Relaxed structures: CdSnGeO4

In CdSnGeO4, one Ge atom in 4 was replaced by Al, Si or Bi. All runs used one cell of 28 atoms, in which the atoms and the lattice relaxed.

CdSnGeO4 (Pmc21), relaxed in PBEsol:
{"group": "Pmc2_1", "cell": {"a": 3.182, "b": 9.571, "c": 6.011}, "sites": [["Cd", "2b", 0.5, 0.4377, 0.5237], ["Ge", "2b", 0.5, 0.0668, 0.53], ["O", "2a", 0, 0.0449, 0.1346], ["O", "2a", 0, 0.424, 0.8044], ["O", "2b", 0.5, 0.1668, 0.8167], ["O", "2b", 0.5, 0.3262, 0.1885], ["Sn", "2a", 0, 0.2473, 0.0021]]}

CdSnGeO4 (Pmc21), relaxed in HISS:
{"group": "Pmc2_1", "cell": {"a": 3.147, "b": 9.289, "c": 6.138}, "sites": [["Cd", "2b", 0.5, 0.4322, 0.5137], ["Ge", "2b", 0.5, 0.0743, 0.5512], ["O", "2a", 0, 0.0397, 0.1316], ["O", "2a", 0, 0.4175, 0.7951], ["O", "2b", 0.5, 0.1561, 0.8338], ["O", "2b", 0.5, 0.3297, 0.1733], ["Sn", "2a", 0, 0.246, 0.0013]]}

CdSnGeO4 (Pmc21), relaxed in HSE06:
{"group": "Pmc2_1", "cell": {"a": 3.169, "b": 9.43, "c": 6.138}, "sites": [["Cd", "2b", 0.5, 0.4353, 0.516], ["Ge", "2b", 0.5, 0.0712, 0.5462], ["O", "2a", 0, 0.042, 0.1332], ["O", "2a", 0, 0.4191, 0.7976], ["O", "2b", 0.5, 0.159, 0.8293], ["O", "2b", 0.5, 0.3286, 0.1768], ["Sn", "2a", 0, 0.2461, 0.0009]]}

Al substituting for Ge in CdSnGeO4 (Pmc21), 1 in 4, relaxed in PBEsol:
28
Lattice="-6.4464 0 0 3.2232 0.0268 6.0079 0 9.6311 0.0426" pbc="T T T"
Cd -1.612 4.18 0.103
Cd -4.835 4.25 0.067
Ge -4.835 0.491 0.256
Ge -1.612 0.519 0.342
O -3.158 9.097 0.917
O -0.065 9.097 0.917
O -1.612 6.45 1.01
O -4.835 6.517 1.088
O -3.266 4.019 1.737
O 0.043 4.019 1.737
O -1.612 1.636 1.811
O -4.835 1.214 2.287
Sn -3.207 2.421 3.002
Sn -0.016 2.421 3.002
Cd -1.612 5.438 3.055
Cd 1.612 5.48 3.105
Ge -1.612 8.969 3.291
Al 1.612 0.043 3.837
O -3.06 0.489 3.889
O -0.163 0.489 3.889
O 1.612 3.13 4.125
O -1.612 3.176 4.069
O 1.612 8.031 4.644
O -3.185 5.614 4.729
O -0.038 5.614 4.729
O -1.612 8.256 5.099
Sn -3.239 7.247 5.959
Sn 0.016 7.247 5.959

Si substituting for Ge in CdSnGeO4 (Pmc21), 1 in 4, relaxed in PBEsol:
28
Lattice="-6.3867 0 0 3.1934 0.015 6.1719 0 9.2794 0.0245" pbc="T T T"
Cd -1.597 4.026 0.012
Sn -6.364 6.961 0.03
Sn -3.216 6.961 0.03
Ge -4.79 0.603 0.211
Cd -4.79 3.86 0.265
Ge -1.597 0.639 0.355
O -3.228 8.857 0.928
O 0.035 8.857 0.928
O -4.79 6.091 1.016
O -1.597 6.245 1.095
O -4.79 1.699 1.827
O -3.07 3.883 1.792
O -0.124 3.883 1.792
O -1.597 1.252 2.252
Sn -3.219 2.313 3.08
Sn 0.026 2.313 3.08
Cd -1.597 5.186 3.189
Ge -1.597 8.559 3.248
Cd 1.597 5.939 3.256
Si 1.597 8.596 3.673
O -3.414 0.285 3.785
O 0.22 0.285 3.785
O -1.597 3.013 4.239
O 1.597 2.981 4.21
O -3.234 5.439 4.865
O 0.04 5.439 4.865
O -1.597 7.902 5.144
O 1.597 8.007 5.279

Bi substituting for Ge in CdSnGeO4 (Pmc21), 1 in 4, relaxed in PBEsol:
28
Lattice="-6.4188 0 0 3.2094 -0.0212 6.0416 0 9.7568 -0.0341" pbc="T T T"
Ge -4.814 0.574 0.028
Sn -3.199 7.312 0.01
Sn -0.01 7.312 0.01
Cd -4.814 4.288 0.099
Ge -1.605 0.603 0.214
Cd -1.605 4.271 0.152
O -3.261 9.292 0.836
O 0.052 9.292 0.836
O -1.605 6.559 1.135
O -4.814 6.755 1.235
O -1.605 1.732 1.777
O -3.254 4.129 1.818
O 0.045 4.129 1.818
O -4.814 1.507 1.993
Bi -4.814 9.104 2.912
Sn -3.198 2.436 2.995
Sn -0.011 2.436 2.995
Cd -1.605 5.459 3.139
Cd 1.605 5.385 3.182
Ge -1.605 9.071 3.222
O -3.063 0.472 3.809
O -0.147 0.472 3.809
O -1.605 3.161 4.112
O 1.605 3.122 4.159
O -3.162 5.605 4.877
O -0.048 5.605 4.877
O 1.605 8.056 4.947
O -1.605 8.223 4.988
